Monoclinic Tl3V2CrO6 from first principles

The starting structure is that of Li3V2CrO6 (C2/m), with Li replaced by Tl.

VASP relaxed the atoms and the lattice in PBE+U, with PBE PAW potentials (O, V_pv, Cr_pv, Tl_d), a 520 eV cutoff, Gaussian smearing of 0.05 eV, U = 3.25 eV on V d, U = 3.7 eV on Cr d and 7×3×7 k-points along the computed cell's own vectors. r2SCAN was run once at that geometry, with no U, from the same starting spins. Its potential for Cr has the 3p shell in the core. The spins are collinear and spin–orbit coupling is left out, so no moment has an orbital part. An atom's moment is the part within a sphere round it, so the atoms' moments needn't add up to the cell's. In a test, such moments on V to Ni lay typically 0.2 to 0.4 μB from measured ordered moments. In a test, a search of spin orders like the one below ended with antiparallel spins for three in four known antiferromagnets, and with parallel ones for seven in eight ferromagnets.

Computing times, on virtual CPUs of a shared Intel Xeon server
Method | k-points | Work | Runs | Total CPU time
PBE+U (VASP) | 7×3×7 | 1 cell of 12 atoms, relaxed | 18 | 16 h
r2SCAN (VASP) | 7×3×7 | 1 cell of 12 atoms, fixed geometry | 1 | 84 min
A total includes any relaxation, mostly from another method's geometry, and further runs for band edges, spin states, other properties or references, whose cells and meshes can differ.

A machine-learned potential finds that the relaxed structure, once disturbed, distorts and gains about 87 meV per atom or more. The atoms moved far, or the cell changed much in shape, as it relaxed. So its bonds may not be those of the starting structure. In a metal, r2SCAN tends to overstate moments. The PBE+U formation energy is against the pure elements, each relaxed by the same method but with no U on V or Cr. It includes the fitted corrections of Wang et al. (2021) that the Materials Project uses: −0.687 eV for each O, −1.700 eV for each V and −1.999 eV for each Cr. In a test on known compounds, such values lay typically 0.05 eV per atom from measured enthalpies, and over 0.18 in one case of ten. It doesn't show whether the crystal is stable against other compounds.

The crystal is monoclinic, C2/m (No. 12), with a = 15.777 Å, b = 3.176 Å, c = 8.481 Å, β = 118.0°. These and the sites are of the conventional cell, and the computed one has 12 atoms.

Element | Site | Position | Spin moment in PBE+U (μB) | Spin moment in r2SCAN (μB)
O | 4i | 0.6447, 0, 0.1406 | −0.01 | 0.02
O | 4i | 0.3122, 0, 0.1367 | −0.04 | −0.05
O | 4i | 0.0207, 0, 0.8656 | −0.04 | −0.03
V | 4i | 0.8313, 0, 0.0079 | 1.83 | 1.71
Cr | 2b | 0, 1/2, 0 | 2.98 | 2.92
Tl | 2d | 0, 1/2, 1/2 | 0.01 | 0.02
Tl | 4i | 0.1486, 0, 0.3718 | 0.00 | 0.01

Net spin moment of the 12-atom cell: PBE+U gives 6.81 μB, r2SCAN gives 6.66 μB
Formation energy: PBE+U gives −1.773 eV/atom
Volume: PBE+U gives 15.63 Å³ per atom

In PBE+U the state given has parallel spins, and no gap or one of under 0.1 eV. Its spins started with sizes of 3 μB on V and 4 μB on Cr. The crystal was first relaxed from a start with parallel spins, and two other patterns of signs were then tried at that geometry. The first state is the one given. The nearest other had antiparallel spins that cancel, and lay 3 meV per atom of Cr or V above it. So small a difference leaves the true order open. The relaxation kept the symmetry of the atoms and their starting spins. Any distortions of under 0.02 Å were then averaged out.